Tetragonal W2Al3 from first principles

This crystal was modelled from Ru2Al3 (I4/mmm) by replacing Ru by W.

Our DFT code relaxed the cell in PBEsol, with our DFT code's soft PAW datasets, plane waves to 420 eV, Gaussian smearing of 0.1 eV. A copy was also relaxed with the machine-learned potential PET-MAD-S 1.6.

Computing times, on virtual CPUs of a shared Intel Xeon (Granite Rapids) server
Method | k-points | One run
PBEsol (our DFT code) | 12×12×12 | 44 s on 1 CPU
r2SCAN (our DFT code) | 12×12×12 | 80 s on 1 CPU
PET-MAD-S 1.6 | n/a | under 1 s on 1 CPU
One run is the wall time to compute the 5-atom cell from scratch, at fixed geometry with those k-points, plus any analysis of its bands, orbitals and charges, which differs between methods.

The plasma energy is the unscreened one, from the bands' slopes on the Fermi surface, which was sampled on a fine grid of its own, and not on the k-mesh. It is not the plasmon's energy, which is shifted by transitions between bands. Among metals that have been measured, Drude fits to optical data mostly come within 10% of such values for simple and noble metals. They are up to about 40% lower for transition metals and their compounds, and lower still for strongly correlated ones. The mean over directions is a root mean square. Spin-orbit coupling can matter with W: in tests on metals with 5d elements, it lowered the plasma energy by 5% typically and 17% at most. The product ρλ of resistivity and mean free path follows from the Fermi surface alone, which was sampled on a fine grid of its own, and not on the k-mesh. It assumes one mean free path λ for all electrons, and gives neither ρ nor λ by itself. The smaller it is, the less resistivity a thin film's or wire's surfaces add. As a guide to real films it is rough: among metals that have been measured, fits to resistivity against thickness match it for some, and are larger for most, at times tenfold. The mean over directions is a harmonic one. Spin-orbit coupling can matter with W: in tests on W and Pt, it raised ρλ by 10 to 25%.

Property | Method and value
Formation energy (eV/atom) | PBEsol gives 0.087, PET-MAD-S 1.6 gives 0.058
Volume per atom (Å³) | PBEsol gives 15.21, PET-MAD-S 1.6 gives 15.22
Drude plasma energy (mean over directions), in eV | PBEsol gives 4.54
Resistivity times mean free path, ρλ (mean over directions), in 10⁻¹⁶ Ω m² | PBEsol gives 12.2

It has no band gap in PBEsol, and the states at the Fermi level are mainly W d and Al p.

At 0 K, PBEsol finds an imaginary vibration in a supercell of 135 atoms, which may only come from too few k-points, though PBEsol in the program Quantum ESPRESSO finds no imaginary vibration at the zone centre. In PBEsol it is unstable against its elements.

The crystal is tetragonal (I4/mmm). Its primitive cell in extended XYZ format, in Å:
5
Lattice="0 -3.3228 0 -3.3228 0 0 1.6614 -1.6614 -6.8896" pbc="T T T"
Al 0 0 0
Al 0 -3.323 -2.704
Al -1.661 -1.661 -4.185
W 0 -3.323 -5.605
W -1.661 -1.661 -1.285